Relaxed structures: MnTe2

One point defect at a time was put into MnTe2: Mn vacancy; Te vacancy; Mn-on-Te antisite. The perfect cell has 24 atoms. Its lattice was held, and the atoms relaxed.

MnTe2 (Cmcm), spin-polarized, relaxed in rVV10:
{"group": "Cmcm", "cell": {"a": 3.904, "b": 6.555, "c": 12.502}, "sites": [["Mn", "4c", 0, 0.0077, 0.75], ["Te", "8f", 0, 0.327, 0.1228]]}

A neutral Mn vacancy in MnTe2 (Cmcm), 24-atom cell, spin-polarized, relaxed in rVV10:
{"group": "Fmm2", "cell": {"a": 7.809, "b": 25.004, "c": 13.111}, "sites": [["Mn", "4a", 0, 0, 0.3768], ["Mn", "8b", 0.25, 0.25, 0.1313], ["Mn", "8c", 0, 0.2491, 0.3795], ["Mn", "8d", 0.2443, 0, 0.6164], ["Te", "8c", 0, 0.0578, 0.0285], ["Te", "8c", 0, 0.0657, 0.5389], ["Te", "8c", 0, 0.1838, 0.213], ["Te", "8c", 0, 0.1864, 0.7137], ["Te", "16e", 0.2481, 0.1863, 0.9629], ["Te", "16e", 0.2497, 0.0582, 0.2893]]}

A neutral Mn vacancy in MnTe2 (Cmcm), 24-atom cell, spin-polarized, relaxed in r2SCAN+rVV10:
{"group": "Fmm2", "cell": {"a": 7.857, "b": 24.327, "c": 13.432}, "sites": [["Mn", "4a", 0, 0, 0.3778], ["Mn", "8b", 0.25, 0.25, 0.1311], ["Mn", "8c", 0, 0.2493, 0.3748], ["Mn", "8d", 0.2445, 0, 0.62], ["Te", "8c", 0, 0.0573, 0.0278], ["Te", "8c", 0, 0.0661, 0.5397], ["Te", "8c", 0, 0.1829, 0.2118], ["Te", "8c", 0, 0.1851, 0.7117], ["Te", "16e", 0.2451, 0.058, 0.7925], ["Te", "16e", 0.2496, 0.1867, 0.9618]]}

A neutral Te vacancy in MnTe2 (Cmcm), 24-atom cell, spin-polarized, relaxed in rVV10:
23
Lattice="-3.9045 6.5553 0 -3.9045 -6.5553 0 3.9045 0 12.5019" pbc="T T T"
Te -5.827 -1.11 1.494
Te -1.982 -1.11 1.494
Te -3.904 2.102 1.529
Te -3.904 -4.455 3.195
Mn -1.599 -3.097 3.194
Mn 0 -0.559 3.194
Mn -3.904 -0.077 3.194
Mn -2.306 3.458 3.194
Te -1.982 -1.11 4.893
Te -3.904 2.101 4.858
Te -1.922 5.445 4.893
Te -1.964 -5.403 7.866
Te -3.904 -2.156 7.854
Te 0 -2.135 7.862
Te -1.94 1.152 7.866
Mn -1.952 -3.207 9.446
Mn -3.904 0.048 9.425
Mn -1.952 3.348 9.446
Mn 0 0.048 9.467
Te 0 -2.156 11.037
Te -1.964 1.152 11.026
Te 1.964 1.152 11.026
Te 0 4.42 11.029

A neutral Te vacancy in MnTe2 (Cmcm), 24-atom cell, spin-polarized, relaxed in r2SCAN+rVV10:
23
Lattice="-3.9284 6.7161 0 -3.9284 -6.7161 0 3.9284 0 12.1637" pbc="T T T"
Te -5.864 -1.131 1.443
Te -1.993 -1.131 1.443
Te -3.928 2.177 1.475
Te -3.928 -4.559 3.109
Mn -1.66 -3.184 3.108
Mn 0 -0.489 3.108
Mn -3.928 -0.043 3.108
Mn -2.269 3.532 3.108
Te -3.928 2.177 4.741
Te -1.993 -1.131 4.773
Te -1.936 5.585 4.773
Te -1.96 -5.55 7.645
Te 0 -2.198 7.641
Te -1.968 1.166 7.645
Te -3.928 -2.207 7.654
Mn -1.964 -3.321 9.19
Mn -3.928 0.033 9.183
Mn 0 0.033 9.197
Mn -1.964 3.395 9.19
Te 0 -2.206 10.726
Te -1.96 1.166 10.735
Te 1.96 1.166 10.735
Te 0 4.518 10.739

A neutral Mn-on-Te antisite in MnTe2 (Cmcm), 24-atom cell, spin-polarized, relaxed in rVV10:
24
Lattice="-3.9045 6.5553 0 -3.9045 -6.5553 0 3.9045 0 12.5019" pbc="T T T"
Mn -3.904 -2.811 1.308
Te -5.893 -1.007 1.44
Te -1.916 -1.007 1.44
Te -3.904 2.104 1.543
Mn -1.603 -3.04 3.182
Mn -3.904 -0.096 3.226
Mn -2.302 3.515 3.182
Te -3.904 -4.498 3.345
Mn 0 -0.673 3.308
Te -3.904 2.113 4.84
Te -2.015 -1.111 4.967
Te -1.89 5.445 4.967
Te -3.904 -2.298 7.831
Te 0 -2.292 7.813
Te -1.972 -5.535 7.869
Te -1.933 1.02 7.869
Mn -1.956 -3.323 9.433
Mn -3.904 -0.103 9.413
Mn -1.948 3.233 9.433
Mn 0 -0.132 9.479
Te -1.962 1.02 11.007
Te 1.962 1.02 11.007
Te 0 4.292 11.035
Te 0 -2.392 11.086

A neutral Mn-on-Te antisite in MnTe2 (Cmcm), 24-atom cell, spin-polarized, relaxed in r2SCAN+rVV10:
24
Lattice="-3.9284 6.7161 0 -3.9284 -6.7161 0 3.9284 0 12.1637" pbc="T T T"
Mn -3.928 -2.826 1.255
Te -5.918 -1.008 1.403
Te -1.939 -1.008 1.403
Te -3.928 2.21 1.506
Mn -1.615 -3.087 3.152
Mn 0 -0.505 3.24
Mn -3.928 -0.025 3.155
Mn -2.314 3.629 3.152
Te -3.928 -4.511 3.293
Te -3.928 2.204 4.774
Te -2.03 -1.069 4.875
Te -1.899 5.647 4.875
Te 0 -2.411 7.509
Te -3.928 -2.397 7.588
Te -1.969 -5.737 7.655
Te -1.959 0.979 7.655
Mn -1.957 -3.437 9.144
Mn -1.971 3.279 9.144
Mn -3.928 -0.197 9.159
Mn 0 -0.247 9.184
Te -1.952 0.985 10.673
Te 1.952 0.985 10.673
Te 0 4.327 10.736
Te 0 -2.497 10.762
